Relaxed structures: TaNiAgAl

In TaNiAgAl, one Ni atom in 8 was replaced by Mn, Co or Au. All runs used one cell of 32 atoms, in which the atoms and the lattice relaxed.

TaNiAgAl (F-43m), relaxed in PBEsol (VASP):
{"group": "F-43m", "cell": {"a": 6.186}, "sites": [["Ag", "4c", 0.25, 0.25, 0.25], ["Al", "4b", 0, 0, 0.5], ["Ni", "4d", 0.25, 0.25, 0.75], ["Ta", "4a", 0, 0, 0]]}

Mn substituting for Ni in TaNiAgAl (F-43m), 1 in 8, spin-polarized, relaxed in PBEsol (VASP):
{"group": "F-43m", "cell": {"a": 12.373}, "sites": [["Ag", "4a", 0, 0, 0], ["Ag", "4b", 0, 0, 0.5], ["Ag", "24g", 0.0021, 0.25, 0.75], ["Al", "16e", 0.1246, 0.1246, 0.8754], ["Al", "16e", 0.1248, 0.1248, 0.3752], ["Mn", "4d", 0.25, 0.25, 0.75], ["Ni", "4c", 0.25, 0.25, 0.25], ["Ni", "24f", 0, 0, 0.2469], ["Ta", "16e", 0.1257, 0.1257, 0.6257], ["Ta", "16e", 0.126, 0.126, 0.126]]}

Co substituting for Ni in TaNiAgAl (F-43m), 1 in 8, relaxed in PBEsol (VASP):
{"group": "F-43m", "cell": {"a": 12.367}, "sites": [["Ag", "4a", 0, 0, 0], ["Ag", "4b", 0, 0, 0.5], ["Ag", "24g", 0.0019, 0.25, 0.25], ["Al", "16e", 0.1242, 0.1242, 0.3758], ["Al", "16e", 0.1254, 0.1254, 0.8746], ["Co", "4d", 0.25, 0.25, 0.75], ["Ni", "4c", 0.25, 0.25, 0.25], ["Ni", "24f", 0, 0, 0.2499], ["Ta", "16e", 0.1248, 0.1248, 0.1248], ["Ta", "16e", 0.1268, 0.1268, 0.6268]]}

Au substituting for Ni in TaNiAgAl (F-43m), 1 in 8, relaxed in PBEsol (VASP):
{"group": "F-43m", "cell": {"a": 12.437}, "sites": [["Ag", "4a", 0, 0, 0], ["Ag", "4b", 0, 0, 0.5], ["Ag", "24g", 0.0025, 0.25, 0.75], ["Al", "16e", 0.1213, 0.1213, 0.8787], ["Al", "16e", 0.1263, 0.1263, 0.3737], ["Au", "4d", 0.25, 0.25, 0.75], ["Ni", "4c", 0.25, 0.25, 0.25], ["Ni", "24f", 0, 0, 0.2467], ["Ta", "16e", 0.1202, 0.1202, 0.6202], ["Ta", "16e", 0.1262, 0.1262, 0.1262]]}
